Triclinic K2Sb2TeSe3 from first principles

K2Sb2TeSe3 was derived from Rb2Sb2SSe3 (P1) by replacing S by Te, then replacing Rb by K.

Method
HSE06: hybrid DFT (VASP), gave the structure
r2SCAN: meta-GGA DFT (VASP), relaxed for itself
PET-OMat-S+D3(BJ): machine-learned potential, relaxed for itself

Computing times, on virtual CPUs of a shared Intel Xeon server
Method | k-points | One run
HSE06 (VASP) | 3×3×3 | 6.7 min on 12 CPUs
r2SCAN (VASP) | 4×4×4 | 5.7 min on 1 CPU
SCAN (VASP) | 4×4×4 | 8.3 min on 1 CPU
HLE17 (VASP) | 4×4×4 | 7.3 min on 1 CPU
B3LYP (VASP) | 2×2×2 | 4.2 min on 2 CPUs
PET-OMat-S+D3(BJ) | n/a | under 1 s on 1 CPU
One run is the wall time to compute the 8-atom cell from scratch, at fixed geometry with those k-points, plus any analysis of its bands, orbitals and charges, which differs between methods. Semilocal runs correct the energies, forces and stresses of HSE06 (VASP) for a coarse k-mesh, and a single run's time leaves them out.

Spin-orbit coupling is left out of the properties listed below, though the crystal holds Sb and Te. The HSE06 k-mesh is coarse, which can put its gap about 0.05 eV off.

Structure
The crystal is triclinic (P1). Its primitive cell in extended XYZ format, in Å:
8
Lattice="6.9293 0.0706 -0.1223 -0.6199 6.5963 0.0074 -2.5536 -2.6527 6.3745" pbc="T T T"
Te 3.478 0.168 0.156
Se 1.106 0.091 3.422
Se 3.789 3.028 2.862
Se 3.671 0.668 6.118
K 3.77 3.991 6.178
K 0.335 3.331 3.035
Sb 1.155 0.293 6.288
Sb 3.632 0.497 3.191

Stability
At 0 K, PET-OMat-S+D3(BJ) finds no imaginary vibration in a supercell of 64 atoms.

Properties
Property | Method and value
Band gap (eV) | HSE06 gives 1.71, r2SCAN gives 1.31
Formation energy (eV/atom) | HSE06 gives −0.720, r2SCAN gives −0.762, PET-OMat-S+D3(BJ) gives −0.639
Volume per atom (Å³) | HSE06 gives 36.19, r2SCAN gives 35.57, PET-OMat-S+D3(BJ) gives 33.40
Bulk modulus (GPa) | PET-OMat-S+D3(BJ) gives 16
Harmonic-mean electron mass (m_e) | r2SCAN gives 0.372

In HSE06 the gap is indirect. The hybrid B3LYP in the program VASP disagrees on the band gap, giving 2.21 eV. HLE17 in the program VASP disagrees on the harmonic-mean electron mass, giving 0.480 m_e.